Relaxed structures: ZnSiS3

In a sheet of ZnSiS3, a fraction x of the Si atoms was replaced by Ge. Every composition used one cell of 15 atoms with 3 of these sites, and the atoms and the in-plane lattice relaxed.

A sheet of ZnSiS3, relaxed in PBEsol (GPAW):
15
Lattice="5.1618 2.9802 0 -5.1618 2.9802 0 0 0 18.9569" pbc="T T F"
S -2.753 1.589 6.496
S 0.688 1.589 6.496
S -1.032 4.57 6.496
Si -1.032 0.596 7.745
Si -2.753 3.576 7.745
Si 0.688 3.576 7.745
S -4.474 2.583 9.051
S -1.032 2.583 9.051
S 2.409 2.583 9.051
Zn -4.474 2.583 11.47
Zn -1.032 2.583 11.47
Zn 2.409 2.583 11.47
S -2.753 1.589 12.447
S 0.688 1.589 12.447
S -1.032 4.57 12.447

A sheet of Zn3Si2GeS9, relaxed in PBEsol (GPAW):
15
Lattice="5.2077 3.0067 0 -5.2077 3.0067 0 0 0 19.058" pbc="T T F"
S 0.54 1.693 6.522
S 2.43 4.431 6.522
S -0.887 4.7 6.522
Ge -2.777 3.608 7.729
Si -1.042 0.601 7.811
Si 0.694 3.608 7.811
S -0.943 2.549 9.129
S 2.43 2.72 9.129
S 0.595 5.555 9.129
Zn -1.034 2.601 11.511
Zn 2.43 2.614 11.511
Zn 0.687 5.608 11.511
S -2.777 1.614 12.5
S 0.703 1.598 12.5
S -1.05 4.605 12.5

A sheet of Zn3SiGe2S9, relaxed in PBEsol (GPAW):
15
Lattice="5.2557 3.0344 0 -5.2557 3.0344 0 0 0 19.1249" pbc="T T F"
S -2.684 1.55 6.521
S 0.582 1.55 6.521
S -1.051 4.79 6.521
Ge -2.803 3.641 7.792
Ge 0.701 3.641 7.792
Si -1.051 0.607 7.853
S -1.051 2.537 9.181
S -4.636 2.676 9.181
S 2.533 2.676 9.181
Zn -4.565 2.636 11.574
Zn -1.051 2.618 11.574
Zn 2.463 2.636 11.574
S -2.813 1.624 12.522
S 0.711 1.624 12.522
S -1.051 4.641 12.522

A sheet of ZnGeS3, relaxed in PBEsol (GPAW):
15
Lattice="5.3071 3.064 0 -5.3071 3.064 0 0 0 19.1918" pbc="T T F"
S -2.83 1.634 6.516
S 0.708 1.634 6.516
S -1.061 4.698 6.516
Ge -1.061 0.613 7.841
Ge -2.83 3.677 7.841
Ge 0.708 3.677 7.841
S -4.599 2.656 9.234
S -1.061 2.656 9.234
S 2.477 2.656 9.234
Zn -4.599 2.656 11.644
Zn -1.061 2.656 11.644
Zn 2.477 2.656 11.644
S -2.83 1.634 12.54
S 0.708 1.634 12.54
S -1.061 4.698 12.54
